Relaxed structures: YRuZn2

One point defect at a time was put into YRuZn2: Zn vacancy; Y-on-Zn antisite; Ru vacancy. The perfect cell has 32 atoms. Its lattice was held, and the atoms relaxed.

YRuZn2 (I4/mmm), relaxed in r2SCAN+rVV10:
{"group": "I4/mmm", "cell": {"a": 4.029, "c": 8.143}, "sites": [["Ru", "2b", 0, 0, 0.5], ["Y", "2a", 0, 0, 0], ["Zn", "4d", 0, 0.5, 0.25]]}

A neutral Zn vacancy in YRuZn2 (I4/mmm), 32-atom cell, relaxed in r2SCAN:
{"group": "P-4m2", "cell": {"a": 8.086, "c": 8.189}, "sites": [["Ru", "4j", 0, 0.2575, 0.2482], ["Ru", "4k", 0.2393, 0.5, 0.7431], ["Y", "4j", 0, 0.2496, 0.736], ["Y", "4k", 0.2747, 0.5, 0.2198], ["Zn", "1a", 0, 0, 0], ["Zn", "1c", 0.5, 0.5, 0.5], ["Zn", "1d", 0, 0, 0.5], ["Zn", "2g", 0, 0.5, 0.4742], ["Zn", "2g", 0, 0.5, 0.9939], ["Zn", "4h", 0.2304, 0.2304, 0], ["Zn", "4i", 0.2652, 0.2652, 0.5]]}

A neutral Zn vacancy in YRuZn2 (I4/mmm), 32-atom cell, relaxed in PBEsol:
{"group": "P-4m2", "cell": {"a": 8.03, "c": 8.102}, "sites": [["Ru", "4j", 0, 0.2571, 0.249], ["Ru", "4k", 0.2391, 0.5, 0.7443], ["Y", "4j", 0, 0.2496, 0.7372], ["Y", "4k", 0.275, 0.5, 0.2207], ["Zn", "1a", 0, 0, 0], ["Zn", "1c", 0.5, 0.5, 0.5], ["Zn", "1d", 0, 0, 0.5], ["Zn", "2g", 0, 0.5, 0.4756], ["Zn", "2g", 0, 0.5, 0.9955], ["Zn", "4h", 0.2318, 0.2318, 0], ["Zn", "4i", 0.2638, 0.2638, 0.5]]}

A neutral Zn vacancy in YRuZn2 (I4/mmm), 32-atom cell, relaxed in r2SCAN+rVV10:
{"group": "P-4m2", "cell": {"a": 8.058, "c": 8.143}, "sites": [["Ru", "4j", 0, 0.2575, 0.249], ["Ru", "4k", 0.2395, 0.5, 0.7444], ["Y", "4j", 0, 0.2496, 0.736], ["Y", "4k", 0.2746, 0.5, 0.2194], ["Zn", "1a", 0, 0, 0], ["Zn", "1c", 0.5, 0.5, 0.5], ["Zn", "1d", 0, 0, 0.5], ["Zn", "2g", 0, 0.5, 0.4747], ["Zn", "2g", 0, 0.5, 0.9944], ["Zn", "4h", 0.2306, 0.2306, 0], ["Zn", "4i", 0.2651, 0.2651, 0.5]]}

A neutral Y-on-Zn antisite in YRuZn2 (I4/mmm), 32-atom cell, relaxed in r2SCAN:
{"group": "P-4m2", "cell": {"a": 8.086, "c": 8.189}, "sites": [["Ru", "4j", 0, 0.2455, 0.2536], ["Ru", "4k", 0.2491, 0.5, 0.7475], ["Y", "1b", 0.5, 0.5, 0], ["Y", "4j", 0, 0.2468, 0.7466], ["Y", "4k", 0.2359, 0.5, 0.2582], ["Zn", "1a", 0, 0, 0], ["Zn", "1c", 0.5, 0.5, 0.5], ["Zn", "1d", 0, 0, 0.5], ["Zn", "2g", 0, 0.5, 0.5076], ["Zn", "2g", 0, 0.5, 0.9947], ["Zn", "4h", 0.2419, 0.2419, 0], ["Zn", "4i", 0.2502, 0.2502, 0.5]]}

A neutral Y-on-Zn antisite in YRuZn2 (I4/mmm), 32-atom cell, relaxed in PBEsol:
{"group": "P-4m2", "cell": {"a": 8.03, "c": 8.102}, "sites": [["Ru", "4j", 0, 0.246, 0.2537], ["Ru", "4k", 0.2489, 0.5, 0.7487], ["Y", "1b", 0.5, 0.5, 0], ["Y", "4j", 0, 0.2469, 0.7465], ["Y", "4k", 0.2367, 0.5, 0.257], ["Zn", "1a", 0, 0, 0], ["Zn", "1c", 0.5, 0.5, 0.5], ["Zn", "1d", 0, 0, 0.5], ["Zn", "2g", 0, 0.5, 0.5069], ["Zn", "2g", 0, 0.5, 0.9946], ["Zn", "4h", 0.242, 0.242, 0], ["Zn", "4i", 0.2506, 0.2506, 0.5]]}

A neutral Y-on-Zn antisite in YRuZn2 (I4/mmm), 32-atom cell, relaxed in r2SCAN+rVV10:
{"group": "P-4m2", "cell": {"a": 8.058, "c": 8.143}, "sites": [["Ru", "4j", 0, 0.2458, 0.2536], ["Ru", "4k", 0.2487, 0.5, 0.7474], ["Y", "1b", 0.5, 0.5, 0], ["Y", "4j", 0, 0.2468, 0.7466], ["Y", "4k", 0.2365, 0.5, 0.2579], ["Zn", "1a", 0, 0, 0], ["Zn", "1c", 0.5, 0.5, 0.5], ["Zn", "1d", 0, 0, 0.5], ["Zn", "2g", 0, 0.5, 0.507], ["Zn", "2g", 0, 0.5, 0.995], ["Zn", "4h", 0.2418, 0.2418, 0], ["Zn", "4i", 0.2503, 0.2503, 0.5]]}

A neutral Ru vacancy in YRuZn2 (I4/mmm), 32-atom cell, relaxed in r2SCAN:
{"group": "P4/mmm", "cell": {"a": 8.086, "c": 8.189}, "sites": [["Ru", "1d", 0.5, 0.5, 0.5], ["Ru", "2e", 0, 0.5, 0.5], ["Ru", "4j", 0.2517, 0.2517, 0], ["Y", "1a", 0, 0, 0], ["Y", "1c", 0.5, 0.5, 0], ["Y", "2f", 0, 0.5, 0], ["Y", "4k", 0.2462, 0.2462, 0.5], ["Zn", "8s", 0, 0.2568, 0.2442], ["Zn", "8t", 0.2521, 0.5, 0.2518]]}

A neutral Ru vacancy in YRuZn2 (I4/mmm), 32-atom cell, relaxed in PBEsol:
{"group": "P4/mmm", "cell": {"a": 8.03, "c": 8.102}, "sites": [["Ru", "1d", 0.5, 0.5, 0.5], ["Ru", "2e", 0, 0.5, 0.5], ["Ru", "4j", 0.2517, 0.2517, 0], ["Y", "1a", 0, 0, 0], ["Y", "1c", 0.5, 0.5, 0], ["Y", "2f", 0, 0.5, 0], ["Y", "4k", 0.2457, 0.2457, 0.5], ["Zn", "8s", 0, 0.2561, 0.2441], ["Zn", "8t", 0.2521, 0.5, 0.2522]]}

A neutral Ru vacancy in YRuZn2 (I4/mmm), 32-atom cell, relaxed in r2SCAN+rVV10:
{"group": "P4/mmm", "cell": {"a": 8.058, "c": 8.143}, "sites": [["Ru", "1d", 0.5, 0.5, 0.5], ["Ru", "2e", 0, 0.5, 0.5], ["Ru", "4j", 0.2515, 0.2515, 0], ["Y", "1a", 0, 0, 0], ["Y", "1c", 0.5, 0.5, 0], ["Y", "2f", 0, 0.5, 0], ["Y", "4k", 0.2459, 0.2459, 0.5], ["Zn", "8s", 0, 0.2565, 0.2442], ["Zn", "8t", 0.2521, 0.5, 0.2519]]}
